Trigonal PbSi6CGe6 from first principles

This crystal was built from SnSi6CGe6 (R3m; itself made from SiGe by substitution) by replacing Sn by Pb.

Structure relaxed by r2SCAN in the program VASP. Relaxed separately: the machine-learned potential MACE-MPA-0.

Computing times, on virtual CPUs of a shared Intel Xeon server
Method | k-points | One run
r2SCAN (VASP) | 9×9×9 | 9.3 min on 16 CPUs
MACE-MPA-0 | n/a | under 1 s on 1 CPU
One run is the wall time to compute the 14-atom cell from scratch, at fixed geometry with those k-points, plus any analysis of its bands, orbitals and charges, which differs between methods.

A machine-learned potential finds that this structure, once disturbed, distorts and gains at least 90 meV per atom. The formation energy's elemental references include diamond-cubic C. The density of states is a broadened average over interpolated bands, and can be 20% or more from the value at the Fermi level itself.

Method | Formation energy (eV/atom) | Volume per atom (Å³) | Bulk modulus (GPa) | Density of states within 0.4 eV of E_F (states/eV per atom)
r2SCAN | 0.315 | 21.00 | n/a | 0.11
MACE-MPA-0 | 0.268 | 21.34 | 71 | n/a

It has no band gap in r2SCAN. With 11×11×11 k-points in place of 9×9×9, r2SCAN gives a density of states within 0.4 eV of E_F of 0.13 states/eV per atom.

At 0 K, MACE-MPA-0 finds no imaginary vibration in a supercell of 56 atoms. In r2SCAN it is unstable against its elements.

The crystal is trigonal (R3m). Its primitive cell in extended XYZ format, in Å:
14
Lattice="3.8828 0 0 -1.9414 -3.3626 0 0 2.2418 -22.5134" pbc="T T T"
C 0 0 -6.932
Si 0 0 -0.053
Si 1.941 -1.121 -3.266
Si 0 -2.242 -6.469
Si 1.941 -1.121 -12.913
Si 1.941 1.121 -16.139
Si 0 0 -19.355
Ge 1.941 -1.121 -0.865
Ge 0 -2.242 -4.073
Ge 1.941 -1.121 -10.548
Ge 1.941 1.121 -13.735
Ge 0 0 -16.955
Ge 1.941 -1.121 -20.168
Pb 0 0 -9.237